Relaxed structures: TaWCr2

One point defect at a time was put into TaWCr2: Cr vacancy; Ta vacancy; N interstitial. The perfect cell has 32 atoms. Its lattice was held, and the atoms relaxed.

A neutral Cr vacancy in TaWCr2 (P4/mmm), 32-atom cell, relaxed in r2SCAN:
{"group": "Immm", "cell": {"a": 8.609, "b": 8.609, "c": 12.177}, "sites": [["Cr", "2a", 0, 0, 0], ["Cr", "2b", 0, 0.5, 0.5], ["Cr", "2d", 0, 0.5, 0], ["Cr", "4i", 0, 0, 0.249], ["Cr", "4j", 0, 0.5, 0.2495], ["Cr", "8k", 0.25, 0.25, 0.25], ["Cr", "8n", 0.2499, 0.2516, 0.5], ["Ta", "8m", 0.2427, 0, 0.3776], ["Ta", "8m", 0.2493, 0.5, 0.3739], ["W", "8l", 0, 0.2482, 0.377], ["W", "8l", 0, 0.2523, 0.1254]]}

A neutral Cr vacancy in TaWCr2 (P4/mmm), 32-atom cell, relaxed in PBEsol:
{"group": "Immm", "cell": {"a": 8.561, "b": 8.561, "c": 12.105}, "sites": [["Cr", "2b", 0, 0.5, 0.5], ["Cr", "2c", 0, 0, 0.5], ["Cr", "2d", 0, 0.5, 0], ["Cr", "4i", 0, 0, 0.2511], ["Cr", "4j", 0, 0.5, 0.2504], ["Cr", "8k", 0.25, 0.25, 0.25], ["Cr", "8n", 0.2499, 0.2483, 0.5], ["Ta", "8m", 0.2426, 0, 0.1223], ["Ta", "8m", 0.2493, 0.5, 0.126], ["W", "8l", 0, 0.248, 0.123], ["W", "8l", 0, 0.2521, 0.3746]]}

A neutral Cr vacancy in TaWCr2 (P4/mmm), 32-atom cell, relaxed in r2SCAN+rVV10:
{"group": "Immm", "cell": {"a": 8.587, "b": 8.587, "c": 12.145}, "sites": [["Cr", "2a", 0, 0, 0], ["Cr", "2b", 0, 0.5, 0.5], ["Cr", "2d", 0, 0.5, 0], ["Cr", "4i", 0, 0, 0.249], ["Cr", "4j", 0, 0.5, 0.2495], ["Cr", "8k", 0.25, 0.25, 0.25], ["Cr", "8n", 0.25, 0.2516, 0.5], ["Ta", "8m", 0.2426, 0, 0.3777], ["Ta", "8m", 0.2493, 0.5, 0.3739], ["W", "8l", 0, 0.248, 0.377], ["W", "8l", 0, 0.2522, 0.1255]]}

A neutral Ta vacancy in TaWCr2 (P4/mmm), 32-atom cell, relaxed in r2SCAN:
{"group": "I4/mmm", "cell": {"a": 8.609, "c": 12.177}, "sites": [["Cr", "16n", 0, 0.2468, 0.1223], ["Cr", "16n", 0, 0.2503, 0.3741], ["Ta", "2b", 0, 0, 0.5], ["Ta", "4c", 0, 0.5, 0], ["Ta", "4d", 0, 0.5, 0.25], ["Ta", "4e", 0, 0, 0.2473], ["W", "8f", 0.25, 0.25, 0.25], ["W", "8h", 0.2478, 0.2478, 0]]}

A neutral Ta vacancy in TaWCr2 (P4/mmm), 32-atom cell, relaxed in PBEsol:
{"group": "I4/mmm", "cell": {"a": 8.561, "c": 12.105}, "sites": [["Cr", "16n", 0, 0.2478, 0.1229], ["Cr", "16n", 0, 0.2498, 0.3743], ["Ta", "2b", 0, 0, 0.5], ["Ta", "4c", 0, 0.5, 0], ["Ta", "4d", 0, 0.5, 0.25], ["Ta", "4e", 0, 0, 0.2468], ["W", "8f", 0.25, 0.25, 0.25], ["W", "8h", 0.2475, 0.2475, 0]]}

A neutral Ta vacancy in TaWCr2 (P4/mmm), 32-atom cell, relaxed in r2SCAN+rVV10:
{"group": "I4/mmm", "cell": {"a": 8.587, "c": 12.145}, "sites": [["Cr", "16n", 0, 0.2466, 0.1223], ["Cr", "16n", 0, 0.2503, 0.3741], ["Ta", "2b", 0, 0, 0.5], ["Ta", "4c", 0, 0.5, 0], ["Ta", "4d", 0, 0.5, 0.25], ["Ta", "4e", 0, 0, 0.2473], ["W", "8f", 0.25, 0.25, 0.25], ["W", "8h", 0.2477, 0.2477, 0]]}

A neutral N interstitial in TaWCr2 (P4/mmm), 32-atom cell, relaxed in r2SCAN:
{"group": "Fmm2", "cell": {"a": 12.175, "b": 12.177, "c": 12.175}, "sites": [["Cr", "8d", 0.1228, 0, 0.4976], ["Cr", "8d", 0.1253, 0, 0.2478], ["Cr", "8d", 0.1257, 0, 0.7484], ["Cr", "8d", 0.1473, 0, 0.0004], ["Cr", "16e", 0.1246, 0.2499, 0.7481], ["Cr", "16e", 0.1255, 0.2497, 0.998], ["N", "4a", 0, 0, 0.9955], ["Ta", "8c", 0, 0.1249, 0.1233], ["Ta", "8c", 0, 0.1254, 0.6236], ["Ta", "16e", 0.2476, 0.1261, 0.3719], ["W", "8c", 0, 0.1254, 0.3728], ["W", "8c", 0, 0.1258, 0.8726], ["W", "16e", 0.2475, 0.1264, 0.6243]]}

A neutral N interstitial in TaWCr2 (P4/mmm), 32-atom cell, relaxed in PBEsol:
{"group": "Fmm2", "cell": {"a": 12.105, "b": 12.108, "c": 12.108}, "sites": [["Cr", "8c", 0, 0.1223, 0.2514], ["Cr", "8c", 0, 0.1255, 0.0017], ["Cr", "8c", 0, 0.1259, 0.502], ["Cr", "8c", 0, 0.1483, 0.7544], ["Cr", "16e", 0.2499, 0.1256, 0.7519], ["Cr", "16e", 0.25, 0.1246, 0.5018], ["N", "4a", 0, 0, 0.7488], ["Ta", "8d", 0.1246, 0, 0.8766], ["Ta", "8d", 0.1255, 0, 0.3775], ["Ta", "16e", 0.1262, 0.2476, 0.1256], ["W", "8d", 0.1253, 0, 0.6268], ["W", "8d", 0.1256, 0, 0.1264], ["W", "16e", 0.1265, 0.2474, 0.3783]]}

A neutral N interstitial in TaWCr2 (P4/mmm), 32-atom cell, relaxed in r2SCAN+rVV10:
{"group": "Fmm2", "cell": {"a": 12.145, "b": 12.145, "c": 12.145}, "sites": [["Cr", "8d", 0.1227, 0, 0.4977], ["Cr", "8d", 0.1253, 0, 0.2478], ["Cr", "8d", 0.1257, 0, 0.7484], ["Cr", "8d", 0.1474, 0, 0.0003], ["Cr", "16e", 0.1246, 0.2499, 0.748], ["Cr", "16e", 0.1255, 0.2497, 0.998], ["N", "4a", 0, 0, 0.9955], ["Ta", "8c", 0, 0.1249, 0.1233], ["Ta", "8c", 0, 0.1254, 0.6236], ["Ta", "16e", 0.2476, 0.1261, 0.3719], ["W", "8c", 0, 0.1254, 0.3728], ["W", "8c", 0, 0.1258, 0.8726], ["W", "16e", 0.2475, 0.1264, 0.6244]]}
